Relaxed structures: EuPdGe3

Films of EuPdGe3 with (100) faces were cut to different thicknesses. Each has the bulk's composition, and bare surfaces. The in-plane lattice was held at the bulk's, and all atoms relaxed.

EuPdGe3 (I4mm), spin-polarized, relaxed in PBEsol:
{"group": "I4mm", "cell": {"a": 4.428, "c": 9.972}, "sites": [["Eu", "2a", 0, 0, 0.9989], ["Ge", "2a", 0, 0, 0.4053], ["Ge", "4b", 0, 0.5, 0.2583], ["Pd", "2a", 0, 0, 0.6482]]}

EuPdGe3 (I4mm), spin-polarized, relaxed in r2SCAN:
{"group": "I4mm", "cell": {"a": 4.471, "c": 10.056}, "sites": [["Eu", "2a", 0, 0, 0.0002], ["Ge", "2a", 0, 0, 0.4041], ["Ge", "4b", 0, 0.5, 0.2581], ["Pd", "2a", 0, 0, 0.6486]]}

The (100) surface of EuPdGe3 (I4mm), 4.4 Å film, spin-polarized, relaxed in PBEsol:
10
Lattice="4.4275 0 0 0 9.9724 0 0 0 15.2139" pbc="T T F"
Ge 0 2.512 6.335
Ge 0 7.286 6.372
Ge 2.214 1.05 6.545
Pd 2.214 8.461 6.582
Eu 2.214 4.935 6.759
Eu 0 9.921 8.455
Pd 0 3.475 8.632
Ge 0 6.036 8.669
Ge 2.214 2.3 8.842
Ge 2.214 7.498 8.879

The (100) surface of EuPdGe3 (I4mm), 4.4 Å film, spin-polarized, relaxed in r2SCAN:
10
Lattice="4.4707 0 0 0 10.0556 0 0 0 15.2139" pbc="T T F"
Ge 0 2.514 6.341
Ge 0 7.36 6.389
Ge 2.235 1.066 6.565
Pd 2.235 8.537 6.58
Eu 2.235 4.967 6.695
Eu 0 9.995 8.519
Pd 0 3.51 8.633
Ge 0 6.094 8.649
Ge 2.235 2.332 8.825
Ge 2.235 7.542 8.873

The (100) surface of EuPdGe3 (I4mm), 6.6 Å film, spin-polarized, relaxed in PBEsol:
15
Lattice="4.4275 0 0 0 9.9724 0 0 0 17.4278" pbc="T T F"
Ge 0 2.501 6.371
Ge 2.214 1.013 6.467
Ge 0 7.406 6.455
Pd 2.214 8.519 6.629
Eu 2.214 4.931 6.686
Ge 2.214 2.32 8.714
Pd 0 3.456 8.714
Ge 0 5.921 8.714
Ge 2.214 7.317 8.714
Eu 0 9.96 8.714
Eu 2.214 4.931 10.741
Pd 2.214 8.519 10.799
Ge 2.214 1.013 10.961
Ge 0 7.406 10.973
Ge 0 2.501 11.056

The (100) surface of EuPdGe3 (I4mm), 6.6 Å film, spin-polarized, relaxed in r2SCAN:
15
Lattice="4.4707 0 0 0 10.0556 0 0 0 17.4278" pbc="T T F"
Ge 0 2.506 6.351
Ge 2.235 1.044 6.475
Ge 0 7.492 6.491
Eu 2.235 4.955 6.627
Pd 2.235 8.597 6.657
Ge 2.235 2.357 8.714
Pd 0 3.481 8.714
Ge 0 5.97 8.714
Ge 2.235 7.326 8.714
Eu 0 10.039 8.714
Eu 2.235 4.955 10.801
Pd 2.235 8.597 10.771
Ge 0 7.492 10.937
Ge 2.235 1.044 10.953
Ge 0 2.506 11.077

The (100) surface of EuPdGe3 (I4mm), 8.9 Å film, spin-polarized, relaxed in PBEsol:
20
Lattice="4.4275 0 0 0 9.9724 0 0 0 19.6417" pbc="T T F"
Ge 0 2.528 6.356
Ge 2.214 1.034 6.475
Ge 0 7.396 6.497
Pd 2.214 8.548 6.642
Eu 2.214 4.935 6.712
Ge 2.214 2.352 8.707
Pd 0 3.454 8.724
Ge 0 5.902 8.691
Ge 2.214 7.356 8.72
Eu 0 9.967 8.719
Ge 0 2.369 10.922
Eu 2.214 4.981 10.923
Ge 0 7.338 10.935
Pd 2.214 8.44 10.918
Ge 2.214 0.916 10.951
Eu 0 9.921 12.93
Pd 0 3.562 12.999
Ge 2.214 2.41 13.145
Ge 0 6.02 13.167
Ge 2.214 7.514 13.286

The (100) surface of EuPdGe3 (I4mm), 8.9 Å film, spin-polarized, relaxed in r2SCAN:
20
Lattice="4.4707 0 0 0 10.0556 0 0 0 19.6417" pbc="T T F"
Ge 0 2.534 6.322
Ge 2.235 1.06 6.476
Ge 0 7.465 6.485
Eu 2.235 4.962 6.634
Pd 2.235 8.623 6.638
Ge 2.235 2.379 8.711
Pd 0 3.481 8.707
Ge 0 5.963 8.671
Ge 2.235 7.409 8.714
Eu 0 10.04 8.711
Ge 0 2.382 10.928
Eu 2.235 5.012 10.931
Ge 0 7.407 10.931
Pd 2.235 8.509 10.935
Ge 2.235 0.935 10.971
Pd 0 3.596 13.004
Eu 0 9.99 13.007
Ge 2.235 2.437 13.156
Ge 0 6.088 13.166
Ge 2.235 7.562 13.319
